Orthorhombic Mo2CoRh3Cu2 from first principles

Mo2CoRh3Cu2 was derived from MoRh2Cu (I4/mmm) by replacing 25% of the Rh by Co in an ordered pattern.

Structure relaxed by r2SCAN in our DFT code. Also run on that structure: r2SCAN-L (VASP). Relaxed separately: PBEsol (our DFT code) and the machine-learned potential SevenNet-l3i5.

Computing times, on virtual CPUs of a shared AMD EPYC server
Method | k-points | One run
r2SCAN (our DFT code) | 9×9×7 | 2.1 min on 1 CPU
PBEsol (our DFT code) | 9×9×7 | 80 s on 1 CPU
r2SCAN-L (VASP) | 9×9×7 | not given
r2SCAN+rVV10 (our DFT code) | 9×9×7 | 64 s on 1 CPU
SevenNet-l3i5 | n/a | under 1 s on 1 CPU
One run is the wall time to compute the 8-atom cell from scratch, at fixed geometry with those k-points, plus any analysis of its bands, orbitals and charges, which differs between methods.

The properties listed below are for a state with no moment on Co. r2SCAN-L is an orbital-free form of r2SCAN, which takes the density's Laplacian in place of the kinetic energy density. The density of states is a broadened average over interpolated bands, and can be 20% or more from the value at the Fermi level itself.

Orthorhombic, C222 (No. 21), with a = 5.401 Å, b = 7.209 Å, c = 5.405 Å
Cu 4k (1/4, 1/4, 0.255)
Mo 4k (1/4, 1/4, 0.744)
Co 2c (0, 1/2, 1/2)
Rh 2a (0, 0, 0), 2d (0, 0, 1/2), 2b (0, 1/2, 0)

At 0 K, PBEsol finds no imaginary vibration at the zone centre. Its r2SCAN energy of mixing from MoRh2Cu and MoCo2Cu in the I4/mmm structure is +19 meV/atom.

Formation energy (eV/atom): r2SCAN gives −0.035, PBEsol gives −0.067, SevenNet-l3i5 gives −0.084
Volume per atom (Å³): r2SCAN gives 13.15, PBEsol gives 12.97, SevenNet-l3i5 gives 13.49
Bulk modulus (GPa): r2SCAN gives 261, PBEsol gives 268, SevenNet-l3i5 gives 203
Density of states within 0.4 eV of E_F (states/eV per atom): r2SCAN gives 0.61, PBEsol gives 0.70, r2SCAN-L gives 0.68
Shear modulus (GPa): r2SCAN gives 104, PBEsol gives 108, SevenNet-l3i5 gives 48
Debye temperature from elasticity (K): r2SCAN gives 438, PBEsol gives 445, SevenNet-l3i5 gives 300

It has no band gap in r2SCAN, and the states at the Fermi level are mainly Mo d, Rh d and Co d.